Relaxed structures: P3Cl14Br

In P3Cl14Br, every P atom was replaced by As or Sb. Each began in the structure of P3Cl14Br, and the atoms and the lattice relaxed within its symmetry.

As3Cl14Br (I4/m), unstable to distortion according to a learned potential, relaxed in PBEsol (VASP):
{"group": "I4/m", "cell": {"a": 8.976, "c": 12.185}, "sites": [["As", "2a", 0, 0, 0], ["As", "4d", 0, 0.5, 0.25], ["Br", "2b", 0, 0, 0.5], ["Cl", "4e", 0, 0, 0.1842], ["Cl", "8h", 0.1022, 0.7693, 0], ["Cl", "16i", 0.0382, 0.6899, 0.3492]]}

As3Cl14Br (I4/m), unstable to distortion according to a learned potential, relaxed in r2SCAN (VASP):
{"group": "I4/m", "cell": {"a": 8.992, "c": 12.339}, "sites": [["As", "2a", 0, 0, 0], ["As", "4d", 0, 0.5, 0.25], ["Br", "2b", 0, 0, 0.5], ["Cl", "4e", 0, 0, 0.1817], ["Cl", "8h", 0.1038, 0.7705, 0], ["Cl", "16i", 0.0435, 0.6864, 0.3474]]}

Sb3Cl14Br (I4/m), unstable to distortion according to a learned potential, relaxed in PBEsol (VASP):
{"group": "I4/m", "cell": {"a": 9.251, "c": 12.443}, "sites": [["Br", "2b", 0, 0, 0.5], ["Cl", "4e", 0, 0, 0.1904], ["Cl", "8h", 0.0872, 0.756, 0], ["Cl", "16i", 0.0377, 0.7014, 0.3539], ["Sb", "2a", 0, 0, 0], ["Sb", "4d", 0, 0.5, 0.25]]}

Sb3Cl14Br (I4/m), unstable to distortion according to a learned potential, relaxed in r2SCAN (VASP):
{"group": "I4/m", "cell": {"a": 9.23, "c": 12.674}, "sites": [["Br", "2b", 0, 0, 0.5], ["Cl", "4e", 0, 0, 0.1868], ["Cl", "8h", 0.0953, 0.7585, 0], ["Cl", "16i", 0.0462, 0.6981, 0.3523], ["Sb", "2a", 0, 0, 0], ["Sb", "4d", 0, 0.5, 0.25]]}

Sb3Cl14Br (I4/m), held on the lattice of P3Cl14Br, relaxed in HSE06 (VASP):
{"group": "I4/m", "cell": {"a": 9.034, "c": 12.58}, "sites": [["Br", "2b", 0, 0, 0.5], ["Cl", "4e", 0, 0, 0.1867], ["Cl", "8h", 0.0976, 0.7557, 0], ["Cl", "16i", 0.0493, 0.6997, 0.3523], ["Sb", "2a", 0, 0, 0], ["Sb", "4d", 0, 0.5, 0.25]]}

Sb3Cl14Br (I4/m), held on the lattice of P3Cl14Br, relaxed in PBEsol (VASP):
{"group": "I4/m", "cell": {"a": 8.837, "c": 11.98}, "sites": [["Br", "2b", 0, 0, 0.5], ["Cl", "4e", 0, 0, 0.1958], ["Cl", "8h", 0.0968, 0.7468, 0], ["Cl", "16i", 0.0589, 0.7062, 0.3571], ["Sb", "2a", 0, 0, 0], ["Sb", "4d", 0, 0.5, 0.25]]}

Sb3Cl14Br (I4/m), held on the lattice of P3Cl14Br, relaxed in r2SCAN (VASP):
{"group": "I4/m", "cell": {"a": 8.844, "c": 12.149}, "sites": [["Br", "2b", 0, 0, 0.5], ["Cl", "4e", 0, 0, 0.1929], ["Cl", "8h", 0.0984, 0.7481, 0], ["Cl", "16i", 0.0642, 0.7028, 0.3549], ["Sb", "2a", 0, 0, 0], ["Sb", "4d", 0, 0.5, 0.25]]}
